Relaxed structures: SiC

In SiC, one Si atom in 16 (next to 4 C) was replaced by Al or P. All runs used one cell of 32 atoms, in which the atoms and the lattice relaxed.

SiC (Pmma), relaxed in PBEsol (VASP):
{"group": "Pmma", "cell": {"a": 2.993, "b": 3.108, "c": 9.132}, "sites": [["C", "2e", 0.25, 0, 0.7892], ["C", "2f", 0.25, 0.5, 0.4517], ["Si", "2e", 0.25, 0, 0.332], ["Si", "2f", 0.25, 0.5, 0.902]]}

Al substituting for Si (next to 4 C) in SiC (Pmma), 1 in 16, relaxed in PBEsol (VASP):
{"group": "Fmm2", "cell": {"a": 6.237, "b": 12.027, "c": 18.272}, "sites": [["Al", "4a", 0, 0, 0.8532], ["C", "4a", 0, 0, 0.0819], ["C", "4a", 0, 0, 0.5823], ["C", "8b", 0.25, 0.25, 0.4132], ["C", "8c", 0, 0.1232, 0.2935], ["C", "8c", 0, 0.1312, 0.7885], ["C", "8c", 0, 0.2499, 0.5824], ["C", "8d", 0.2434, 0, 0.4155], ["C", "16e", 0.2488, 0.1253, 0.4625], ["Si", "4a", 0, 0, 0.3565], ["Si", "8b", 0.25, 0.25, 0.1385], ["Si", "8c", 0, 0.1253, 0.021], ["Si", "8c", 0, 0.1256, 0.5215], ["Si", "8c", 0, 0.2499, 0.8529], ["Si", "8d", 0.2495, 0, 0.1387], ["Si", "16e", 0.2489, 0.1257, 0.2362]]}

P substituting for Si (next to 4 C) in SiC (Pmma), 1 in 16, relaxed in PBEsol (VASP):
{"group": "Fmm2", "cell": {"a": 6.196, "b": 11.876, "c": 18.313}, "sites": [["C", "4a", 0, 0, 0.0832], ["C", "4a", 0, 0, 0.583], ["C", "8b", 0.25, 0.25, 0.4138], ["C", "8c", 0, 0.1205, 0.7965], ["C", "8c", 0, 0.1266, 0.2927], ["C", "8c", 0, 0.2495, 0.5799], ["C", "8d", 0.2472, 0, 0.9123], ["C", "16e", 0.2485, 0.1232, 0.9607], ["P", "4a", 0, 0, 0.8542], ["Si", "4a", 0, 0, 0.3513], ["Si", "8b", 0.25, 0.25, 0.1373], ["Si", "8c", 0, 0.1233, 0.5207], ["Si", "8c", 0, 0.1243, 0.0214], ["Si", "8c", 0, 0.25, 0.3548], ["Si", "8d", 0.2497, 0, 0.6398], ["Si", "16e", 0.2488, 0.1281, 0.7367]]}
